Trigonal Ta3WS7Se from first principles

Ta3WS7Se was built from Ta3NbS7Se (P3m1; itself made from TaS2 by substitution) by replacing Nb by W.

How was it computed?
The geometry is from PBE+D3(BJ) (our DFT code, 420 eV cutoff) under symmetry constraints.

Computing times, on virtual CPUs of a shared Intel Xeon (Granite Rapids) server
Method | k-points | One run
PBE+D3(BJ) (our DFT code) | 11×11×1 | 71 s on 1 CPU
r2SCAN (GPAW) | 11×11×1 | not given
One run is the wall time to compute the 12-atom cell from scratch, at fixed geometry with those k-points, plus any analysis of its bands, orbitals and charges, which differs between methods.

The density of states is a broadened average over interpolated bands, and can be 20% or more from the value at the Fermi level itself. The orbitals' densities at the program's own Fermi level add up to more than the PBE+D3(BJ) density of states. Two such values in three are over 10% too low, and some by half. The formation energy's elemental references include the S8 molecule.

Where are the atoms?
The crystal is trigonal, P3m1 (No. 156), with a = 3.280 Å, c = 23.807 Å. Its sites are S 1b (1/3, 2/3, 0.0576), 1a (0, 0, 0.3029), 1b (1/3, 2/3, 0.1897), 1b (1/3, 2/3, 0.5648), 1a (0, 0, 0.8106), 1a (0, 0, 0.9426), 1b (1/3, 2/3, 0.6932); Se 1a (0, 0, 0.4415); W 1c (2/3, 1/3, 0.6290); Ta 1c (2/3, 1/3, 0.1236), 1c (2/3, 1/3, 0.3678), 1c (2/3, 1/3, 0.8767).

What does the calculation predict?
Property | PBE+D3(BJ)
Formation energy (eV/atom) | −1.067
Volume per atom (Å³) | 18.49
Density of states within 0.4 eV of E_F (states/eV per atom) | 0.48

It has no band gap in PBE+D3(BJ), and the states at the Fermi level are mainly Ta d and S p.